Relaxed structures: HfTa2Nb2C5

The Nb and Hf atoms of HfTa2Nb2C5 were arranged in different patterns on the sites that they share. All patterns used one cell of 20 atoms with 6 of these sites, and the atoms and the lattice relaxed.

HfTa2Nb2C5 (P1), Cm order, relaxed in PBEsol:
20
Lattice="-2.2363 -5.0014 0.0001 2.2355 -0.0011 5.0019 -4.4737 5.0005 5.0033" pbc="T T T"
Hf -2.236 -4.997 0.001
Nb -2.236 -1.998 1.004
C -2.236 -3.998 2.024
C -2.237 -1.026 3.001
Ta -0.001 -1.002 3
Ta -2.237 -3.002 4.007
C 0 -2.984 3.984
Ta -4.474 2 4.007
C -2.237 2.018 3.985
C -4.474 0.009 4.984
Hf -2.237 0.003 5.004
C -0.001 0.009 4.983
C -2.238 -2.009 6.016
C -4.475 2.993 6.016
Nb -2.237 3.002 6.006
Nb -4.474 0.993 6.998
C -2.237 1.003 7.027
Nb -0.001 0.993 6.997
Ta -2.238 -1.003 8.003
C -2.238 3.974 8.003

HfTa2Nb2C5 (P-1), C2/m order, relaxed in PBEsol:
{"group": "P-1", "cell": {"a": 4.473, "b": 5.478, "c": 5.479, "alpha": 80.41, "beta": 65.93, "gamma": 65.92}, "sites": [["C", "1e", 0.5, 0.5, 0], ["C", "2i", 0.0982, 0.706, 0.5972], ["C", "2i", 0.3009, 0.0977, 0.8001], ["Hf", "1c", 0, 0.5, 0], ["Nb", "2i", 0.3994, 0.3003, 0.4007], ["Ta", "2i", 0.2007, 0.8988, 0.1996]]}
